Relaxed structures: Ga2Al3Sb5

Films of Ga2Al3Sb5 with (11-20) faces were cut to different thicknesses. Each has the bulk's composition, and bare surfaces. Indices refer to the conventional cell of the ordered crystal (R3m). On the cubic axes of the simpler crystal in which Al and Ga aren't told apart, (11-20) is of the type {110}. The in-plane lattice was held at the bulk's, and all atoms relaxed.

The (11-20) surface of Ga2Al3Sb5 (Cm), 4.3 Å film, relaxed in r2SCAN (VASP):
20
Lattice="17.9559 -0.0016 0 -1.0621 7.4801 0 0 0 15.1752" pbc="T T F"
Sb 16.732 1.284 6.231
Sb 9.331 2.82 6.208
Sb 1.936 4.264 6.219
Sb 12.507 5.807 6.23
Sb 5.112 7.27 6.215
Ga 14.419 0.591 7.305
Al 7.035 2.059 7.308
Ga -0.369 3.546 7.299
Al 10.193 5.08 7.32
Al 2.809 6.526 7.314
Al 10.724 1.34 7.855
Al 3.341 2.786 7.862
Ga 13.889 4.332 7.871
Al 6.504 5.798 7.869
Ga -0.9 7.287 7.873
Sb 13.037 2.068 8.945
Sb 16.203 5.024 8.942
Sb 2.466 0.524 8.955
Sb 5.643 3.53 8.962
Sb 8.8 6.56 8.968

The (11-20) surface of Ga2Al3Sb5 (Cm), 4.3 Å film, relaxed in PBEsol (GPAW):
20
Lattice="17.8751 0.0065 0 -1.054 7.4435 0 0 0 15.1752" pbc="T T F"
Sb 16.657 1.283 6.229
Sb 9.273 2.829 6.197
Sb 1.937 4.238 6.208
Sb 12.434 5.8 6.225
Sb 5.088 7.245 6.202
Ga 14.354 0.6 7.317
Al 7.011 2.043 7.335
Ga -0.353 3.522 7.305
Al 10.146 5.062 7.348
Al 2.818 6.474 7.336
Al 10.674 1.339 7.829
Al 3.345 2.752 7.84
Al 6.484 5.764 7.844
Ga 13.826 4.322 7.855
Ga -0.88 7.244 7.866
Sb 12.963 2.078 8.948
Sb 16.13 5.004 8.942
Sb 2.462 0.516 8.966
Sb 5.614 3.523 8.977
Sb 8.747 6.551 8.981

The (11-20) surface of Ga2Al3Sb5 (Cm), 6.5 Å film, relaxed in r2SCAN (VASP):
30
Lattice="17.9559 -0.0016 0 -1.0621 7.4801 0 0 0 17.3494" pbc="T T F"
Sb 16.919 1.102 6.248
Sb 9.535 2.588 6.233
Sb 2.111 4.09 6.239
Sb 12.71 5.585 6.242
Sb 5.297 7.074 6.238
Ga 14.419 0.578 6.922
Al 7.038 2.058 6.945
Ga -0.383 3.572 6.938
Al 10.204 5.056 6.938
Al 2.797 6.552 6.953
Ga 17.73 0.208 8.673
Sb 2.455 0.554 8.674
Al 10.36 1.72 8.676
Sb 13.046 2.037 8.675
Al 2.952 3.219 8.675
Sb 5.641 3.537 8.675
Ga 13.513 4.694 8.675
Sb 16.187 5.035 8.673
Al 6.131 6.2 8.675
Sb 8.819 6.532 8.676
Ga 14.42 0.578 10.427
Al 7.038 2.058 10.406
Ga -0.383 3.572 10.408
Al 10.205 5.056 10.413
Al 2.796 6.552 10.395
Sb 16.92 1.101 11.099
Sb 9.535 2.589 11.119
Sb 2.11 4.09 11.109
Sb 12.711 5.585 11.108
Sb 5.296 7.075 11.112

The (11-20) surface of Ga2Al3Sb5 (Cm), 6.5 Å film, relaxed in PBEsol (GPAW):
30
Lattice="17.8751 0.0065 0 -1.054 7.4435 0 0 0 17.3494" pbc="T T F"
Sb 9.497 2.573 6.233
Sb 2.112 4.067 6.239
Sb 12.66 5.556 6.245
Sb 5.284 7.036 6.238
Sb 16.847 1.098 6.253
Ga 14.358 0.574 6.947
Al 7.015 2.042 6.98
Ga -0.371 3.55 6.959
Al 10.169 5.026 6.972
Al 2.799 6.513 6.988
Ga 17.64 0.231 8.673
Sb 2.438 0.568 8.674
Al 10.29 1.736 8.676
Sb 12.972 2.038 8.675
Al 2.923 3.228 8.675
Sb 5.605 3.537 8.675
Ga 13.439 4.689 8.674
Sb 16.11 5.025 8.674
Al 6.088 6.194 8.675
Sb 8.769 6.517 8.676
Ga 14.359 0.574 10.402
Al 7.015 2.042 10.37
Ga -0.371 3.551 10.388
Al 10.169 5.025 10.379
Al 2.799 6.513 10.361
Sb 16.848 1.098 11.094
Sb 9.497 2.573 11.119
Sb 2.111 4.067 11.11
Sb 12.661 5.555 11.104
Sb 5.283 7.036 11.112

The (11-20) surface of Ga2Al3Sb5 (Cm), 8.7 Å film, relaxed in r2SCAN (VASP):
40
Lattice="17.9559 -0.0016 0 -1.0621 7.4801 0 0 0 19.5236" pbc="T T F"
Sb 16.923 1.096 6.223
Sb 9.53 2.595 6.184
Sb 2.111 4.086 6.193
Sb 12.717 5.587 6.219
Sb 5.296 7.075 6.192
Ga 14.471 0.528 7.03
Al 7.086 2.004 7.035
Ga -0.329 3.515 7.036
Al 10.255 5.003 7.037
Al 2.848 6.491 7.043
Al 10.434 1.638 8.528
Al 3.024 3.127 8.532
Al 6.2 6.117 8.533
Ga 17.823 0.117 8.551
Ga 13.612 4.609 8.551
Sb 2.516 0.49 8.738
Sb 13.096 1.985 8.74
Sb 5.689 3.479 8.734
Sb 16.253 4.974 8.744
Sb 8.863 6.479 8.738
Sb 16.784 1.234 10.779
Sb 9.394 2.739 10.786
Sb 1.985 4.23 10.785
Sb 12.565 5.725 10.784
Sb 5.158 7.219 10.79
Ga 14.143 0.869 10.973
Al 6.732 2.377 10.99
Ga 17.292 3.857 10.972
Al 9.903 5.378 10.995
Al 2.493 6.867 10.991
Al 10.786 1.263 12.486
Al 3.379 2.751 12.48
Ga 13.94 4.268 12.493
Al 6.555 5.744 12.489
Ga -0.86 7.255 12.488
Sb 2.642 0.346 13.33
Sb 13.248 1.847 13.305
Sb 5.827 3.335 13.331
Sb 16.392 4.836 13.3
Sb 8.999 6.335 13.339

The (11-20) surface of Ga2Al3Sb5 (Cm), 8.7 Å film, relaxed in PBEsol (GPAW):
40
Lattice="17.8751 0.0065 0 -1.054 7.4435 0 0 0 19.5236" pbc="T T F"
Sb 16.851 1.096 6.228
Sb 9.488 2.587 6.181
Sb 2.106 4.071 6.19
Sb 12.659 5.561 6.222
Sb 5.28 7.044 6.191
Ga 14.414 0.521 7.061
Al 7.073 1.982 7.091
Ga -0.317 3.49 7.066
Al 10.224 4.967 7.092
Al 2.86 6.446 7.098
Al 10.377 1.644 8.52
Al 3.003 3.125 8.524
Ga 13.542 4.594 8.548
Al 6.166 6.101 8.528
Ga 17.74 0.128 8.551
Sb 2.503 0.499 8.758
Sb 13.029 1.981 8.753
Sb 5.657 3.474 8.753
Sb 16.176 4.959 8.757
Sb 8.817 6.461 8.76
Sb 16.703 1.237 10.766
Sb 9.344 2.739 10.764
Sb 1.976 4.221 10.766
Sb 12.502 5.703 10.771
Sb 5.13 7.196 10.771
Ga 14.069 0.872 10.975
Al 6.693 2.379 10.995
Ga 17.213 3.849 10.972
Al 9.85 5.366 11.004
Al 2.476 6.847 10.999
Al 10.751 1.245 12.432
Al 3.386 2.725 12.426
Al 6.546 5.704 12.433
Ga 13.887 4.242 12.463
Ga -0.844 7.212 12.458
Sb 2.632 0.349 13.333
Sb 13.187 1.839 13.301
Sb 5.807 3.322 13.333
Sb 16.324 4.818 13.295
Sb 8.961 6.309 13.343
